Computed properties of Pb7S2SeTe4 (R3m)

This crystal was built from Ge7S2SeTe4 (R3m; itself made from GeTe by substitution) by replacing Ge by Pb.

How was it computed?
r2SCAN: meta-GGA DFT (our DFT code), gave the structure
HSE06: hybrid DFT (our DFT code), at the r2SCAN geometry

Computing times, on virtual CPUs of a shared AMD EPYC server
Method | k-points | One run
r2SCAN (our DFT code) | 7×7×7 | 4.4 min on 2 CPUs
r2SCAN (VASP) | 7×7×7 | not given
SCAN (VASP) | 7×7×7 | not given
HSE06 (our DFT code) | 4×4×4 | 80 s on 8 CPUs
r2SCANh (our DFT code) | 4×4×4 | 2 min on 8 CPUs
One run is the wall time to compute the 14-atom cell from scratch, at fixed geometry with those k-points, plus any analysis of its bands, orbitals and charges, which differs between methods. Semilocal runs correct the energies, forces and stresses of r2SCANh (our DFT code) for a coarse k-mesh, and a single run's time leaves them out.

Spin-orbit coupling is left out of the properties listed below, though the crystal holds Pb and Te. The formation energy's elemental references include the S8 molecule.

Where are the atoms?
data_Pb7S2SeTe4
_symmetry_space_group_name_H-M 'R3m'
_symmetry_Int_Tables_number 160
_cell_length_a 4.471
_cell_length_b 4.471
_cell_length_c 76.564
_cell_angle_alpha 90
_cell_angle_beta 90
_cell_angle_gamma 120
loop_
_atom_site_label
_atom_site_fract_x
_atom_site_fract_y
_atom_site_fract_z
S1 0 0 0.0739
S2 0 0 0.5003
Pb1 0 0 0.0017
Pb2 0 0 0.7195
Pb3 0 0 0.4278
Pb4 0 0 0.1458
Pb5 0 0 0.8542
Pb6 0 0 0.5661
Pb7 0 0 0.2839
Se1 0 0 0.2107
Te1 0 0 0.3608
Te2 0 0 0.787
Te3 0 0 0.9254
Te4 0 0 0.6431

What does the calculation predict?
Band gap (eV): r2SCAN gives 0.80, HSE06 gives 0.92
Formation energy (eV/atom): r2SCAN gives −0.569
Volume per atom (Å³): r2SCAN gives 31.56

In r2SCAN the gap is direct; the valence edge is mainly Te p and Pb s; the conduction edge is mainly Pb p. Local-orbital LDA in the program CP2K disagrees on the band gap, giving 0.28 eV. PBEsol in our DFT code disagrees on the band gap, giving 0.38 eV.

What is known of its stability?
The polar vibrations of monochalcogenides of Ge, Sn or Pb are sensitive to the pseudopotential, the basis and, with a narrow gap or none, the k-mesh. Under one functional, two programs can differ on them by tens of cm⁻¹, and even on whether the cell is stable, so a difference between methods needn't come from the functional. At 0 K, r2SCAN finds a vibration that is very soft or unstable, though PBEsol in our DFT code finds no imaginary vibration at the zone centre.